Relaxed structures: LiAuO2

In LiAuO2, every Au atom was replaced by Sc, Ga or Sb. Each began in the structure of LiAuO2, and the atoms and the lattice relaxed within its symmetry.

LiSbO2 (C2/c), unstable to distortion according to a learned potential, relaxed in PBEsol (VASP):
{"group": "C2/c", "cell": {"a": 10.507, "b": 3.333, "c": 5.774, "beta": 100.53}, "sites": [["Li", "4e", 0, 0.2529, 0.25], ["O", "8f", 0.1214, 0.2504, 0.6239], ["Sb", "4c", 0.25, 0.25, 0]]}

LiScO2 (C2/c), held on the lattice of LiAuO2, relaxed in PBEsol (VASP):
{"group": "C2/c", "cell": {"a": 10.77, "b": 3.938, "c": 5.311, "beta": 114.04}, "sites": [["Li", "4e", 0, 0.3756, 0.25], ["O", "8f", 0.1454, 0.3178, 0.5911], ["Sc", "4c", 0.25, 0.25, 0]]}
